Crystal record: InTeCl (P63mc)

InTeCl was built from BiTeCl (P63mc) by replacing Bi by In.

How was it computed?
PBE+D3(BJ): plane-wave DFT (VASP), gave the structure
G0W0@PBEsol: many-body GW (VASP), at the PBE+D3(BJ) geometry
PET-MAD-S 1.6+D3(BJ): machine-learned potential, relaxed for itself

Computing times, on virtual CPUs of a shared server
Method | k-points | One run
PBE+D3(BJ) (VASP) | 7×7×2 | not given
r2SCAN+rVV10 (VASP) | 7×7×2 | not given
PBE0@PBE (GPAW) | 4×4×1 | 41 s on 2 CPUs
G0W0@PBEsol (VASP) | 3×3×1 | not given
PET-MAD-S 1.6+D3(BJ) | n/a | under 1 s on 1 CPU
One run is the wall time to compute the 6-atom cell from scratch, at fixed geometry with those k-points, plus any analysis of its bands, orbitals and charges, which differs between methods.

A machine-learned potential finds that this structure, once disturbed, distorts and gains at least 65 meV per atom. The G0W0@PBEsol k-mesh misses a band edge, which was reached by a step of 0.52 eV along the PBE+D3(BJ) bands. Spin-orbit coupling is left out of the properties listed below, though the crystal holds Te.

Where are the atoms?
{"space_group": "P63mc (No. 186)", "abc_angstrom": [4.154, 4.154, 12.264], "angles": [90, 90, 120], "sites": [["Cl", "2a", 0, 0, 0.0103], ["Te", "2b", 0.6667, 0.3333, 0.2647], ["In", "2b", 0.3333, 0.6667, 0.1431]]}

What does the calculation predict?
Method | Band gap (eV) | Formation energy (eV/atom) | Volume per atom (Å³) | Harmonic-mean electron mass (m_e)
PBE+D3(BJ) | 0.62 | −0.582 | 30.54 | 0.442
G0W0@PBEsol | 1.23 | n/a | n/a | n/a
PET-MAD-S 1.6+D3(BJ) | n/a | −0.774 | 30.33 | n/a

In PBE+D3(BJ) the gap is indirect; the valence edge is mainly Te p; the conduction edge is mainly In s and Te p. The hybrid PBE0@PBE in the program GPAW disagrees on the band gap, giving 1.92 eV.

What is known of its stability?
At 0 K, PBE+D3(BJ) finds it unstable, with imaginary vibration at the zone centre (down to 28i cm⁻¹).